Relaxed structures: V2MoFe

In V2MoFe, one Fe atom in 8 was replaced by Co, Ni or Cu. All runs used one cell of 32 atoms, in which the atoms and the lattice relaxed.

V2MoFe (P4/mmm), relaxed in HSE06:
{"group": "P4/mmm", "cell": {"a": 4.165, "c": 2.951}, "sites": [["Fe", "1c", 0.5, 0.5, 0], ["Mo", "1a", 0, 0, 0], ["V", "2e", 0, 0.5, 0.5]]}

V2MoFe (P4/mmm), relaxed in HSEsol:
{"group": "P4/mmm", "cell": {"a": 4.131, "c": 2.928}, "sites": [["Fe", "1c", 0.5, 0.5, 0], ["Mo", "1a", 0, 0, 0], ["V", "2e", 0, 0.5, 0.5]]}

Co substituting for Fe in V2MoFe (P4/mmm), 1 in 8, spin-polarized, relaxed in r2SCAN (doubtful):
{"group": "I4/mmm", "cell": {"a": 8.418, "c": 12.13}, "sites": [["Co", "2b", 0, 0, 0.5], ["Fe", "2a", 0, 0, 0], ["Fe", "4c", 0, 0.5, 0], ["Fe", "4d", 0, 0.5, 0.25], ["Fe", "4e", 0, 0, 0.2503], ["Mo", "8f", 0.25, 0.25, 0.25], ["Mo", "8h", 0.2495, 0.2495, 0.5], ["V", "16n", 0, 0.2495, 0.3751], ["V", "16n", 0, 0.2503, 0.125]]}

Co substituting for Fe in V2MoFe (P4/mmm), 1 in 8, spin-polarized, relaxed in PBEsol:
{"group": "I4/mmm", "cell": {"a": 8.293, "c": 11.821}, "sites": [["Co", "2b", 0, 0, 0.5], ["Fe", "2a", 0, 0, 0], ["Fe", "4c", 0, 0.5, 0], ["Fe", "4d", 0, 0.5, 0.25], ["Fe", "4e", 0, 0, 0.2481], ["Mo", "8f", 0.25, 0.25, 0.25], ["Mo", "8h", 0.2491, 0.2491, 0.5], ["V", "16n", 0, 0.2499, 0.1245], ["V", "16n", 0, 0.2507, 0.3738]]}

Co substituting for Fe in V2MoFe (P4/mmm), 1 in 8, spin-polarized, relaxed in r2SCAN+rVV10 (doubtful):
{"group": "I4/mmm", "cell": {"a": 8.39, "c": 12.092}, "sites": [["Co", "2a", 0, 0, 0], ["Fe", "2b", 0, 0, 0.5], ["Fe", "4c", 0, 0.5, 0], ["Fe", "4d", 0, 0.5, 0.25], ["Fe", "4e", 0, 0, 0.2497], ["Mo", "8f", 0.25, 0.25, 0.25], ["Mo", "8h", 0.2495, 0.2495, 0], ["V", "16n", 0, 0.2496, 0.1249], ["V", "16n", 0, 0.2503, 0.375]]}

Ni substituting for Fe in V2MoFe (P4/mmm), 1 in 8, spin-polarized, relaxed in r2SCAN (doubtful):
{"group": "I4/mmm", "cell": {"a": 8.417, "c": 12.153}, "sites": [["Fe", "2a", 0, 0, 0], ["Fe", "4c", 0, 0.5, 0], ["Fe", "4d", 0, 0.5, 0.25], ["Fe", "4e", 0, 0, 0.2515], ["Mo", "8f", 0.25, 0.25, 0.25], ["Mo", "8h", 0.2489, 0.2489, 0.5], ["Ni", "2b", 0, 0, 0.5], ["V", "16n", 0, 0.25, 0.3744], ["V", "16n", 0, 0.2501, 0.1248]]}

Ni substituting for Fe in V2MoFe (P4/mmm), 1 in 8, spin-polarized, relaxed in PBEsol:
{"group": "I4/mmm", "cell": {"a": 8.286, "c": 11.854}, "sites": [["Fe", "2a", 0, 0, 0], ["Fe", "4c", 0, 0.5, 0], ["Fe", "4d", 0, 0.5, 0.25], ["Fe", "4e", 0, 0, 0.2466], ["Mo", "8f", 0.25, 0.25, 0.25], ["Mo", "8h", 0.2483, 0.2483, 0.5], ["Ni", "2b", 0, 0, 0.5], ["V", "16n", 0, 0.2498, 0.124], ["V", "16n", 0, 0.2518, 0.3726]]}

Ni substituting for Fe in V2MoFe (P4/mmm), 1 in 8, spin-polarized, relaxed in r2SCAN+rVV10 (doubtful):
{"group": "I4/mmm", "cell": {"a": 8.388, "c": 12.115}, "sites": [["Fe", "2a", 0, 0, 0], ["Fe", "4c", 0, 0.5, 0], ["Fe", "4d", 0, 0.5, 0.25], ["Fe", "4e", 0, 0, 0.2514], ["Mo", "8f", 0.25, 0.25, 0.25], ["Mo", "8h", 0.2489, 0.2489, 0.5], ["Ni", "2b", 0, 0, 0.5], ["V", "16n", 0, 0.2501, 0.1248], ["V", "16n", 0, 0.2502, 0.3744]]}

Cu substituting for Fe in V2MoFe (P4/mmm), 1 in 8, relaxed in r2SCAN:
{"group": "I4/mmm", "cell": {"a": 8.346, "c": 11.942}, "sites": [["Cu", "2b", 0, 0, 0.5], ["Fe", "2a", 0, 0, 0], ["Fe", "4c", 0, 0.5, 0], ["Fe", "4d", 0, 0.5, 0.25], ["Fe", "4e", 0, 0, 0.2451], ["Mo", "8f", 0.25, 0.25, 0.25], ["Mo", "8h", 0.2482, 0.2482, 0.5], ["V", "16n", 0, 0.2497, 0.1237], ["V", "16n", 0, 0.2522, 0.3719]]}

Cu substituting for Fe in V2MoFe (P4/mmm), 1 in 8, relaxed in PBEsol:
{"group": "I4/mmm", "cell": {"a": 8.287, "c": 11.887}, "sites": [["Cu", "2a", 0, 0, 0], ["Fe", "2b", 0, 0, 0.5], ["Fe", "4c", 0, 0.5, 0], ["Fe", "4d", 0, 0.5, 0.25], ["Fe", "4e", 0, 0, 0.2558], ["Mo", "8f", 0.25, 0.25, 0.25], ["Mo", "8h", 0.2478, 0.2478, 0], ["V", "16n", 0, 0.2498, 0.3766], ["V", "16n", 0, 0.2527, 0.1286]]}

Cu substituting for Fe in V2MoFe (P4/mmm), 1 in 8, relaxed in r2SCAN+rVV10:
{"group": "I4/mmm", "cell": {"a": 8.324, "c": 11.913}, "sites": [["Cu", "2b", 0, 0, 0.5], ["Fe", "2a", 0, 0, 0], ["Fe", "4c", 0, 0.5, 0], ["Fe", "4d", 0, 0.5, 0.25], ["Fe", "4e", 0, 0, 0.2451], ["Mo", "8f", 0.25, 0.25, 0.25], ["Mo", "8h", 0.2481, 0.2481, 0.5], ["V", "16n", 0, 0.2498, 0.1237], ["V", "16n", 0, 0.2521, 0.3719]]}

Cu substituting for Fe in V2MoFe (P4/mmm), 1 in 8, relaxed in HSE06:
{"group": "I4/mmm", "cell": {"a": 8.334, "c": 11.865}, "sites": [["Cu", "2b", 0, 0, 0.5], ["Fe", "2a", 0, 0, 0], ["Fe", "4c", 0, 0.5, 0], ["Fe", "4d", 0, 0.5, 0.25], ["Fe", "4e", 0, 0, 0.2469], ["Mo", "8f", 0.25, 0.25, 0.25], ["Mo", "8h", 0.249, 0.249, 0.5], ["V", "16n", 0, 0.2499, 0.1242], ["V", "16n", 0, 0.2516, 0.3725]]}

Cu substituting for Fe in V2MoFe (P4/mmm), 1 in 8, relaxed in HSEsol:
{"group": "I4/mmm", "cell": {"a": 8.266, "c": 11.776}, "sites": [["Cu", "2b", 0, 0, 0.5], ["Fe", "2a", 0, 0, 0], ["Fe", "4c", 0, 0.5, 0], ["Fe", "4d", 0, 0.5, 0.25], ["Fe", "4e", 0, 0, 0.2462], ["Mo", "8f", 0.25, 0.25, 0.25], ["Mo", "8h", 0.2489, 0.2489, 0.5], ["V", "16n", 0, 0.2499, 0.1241], ["V", "16n", 0, 0.2517, 0.3724]]}
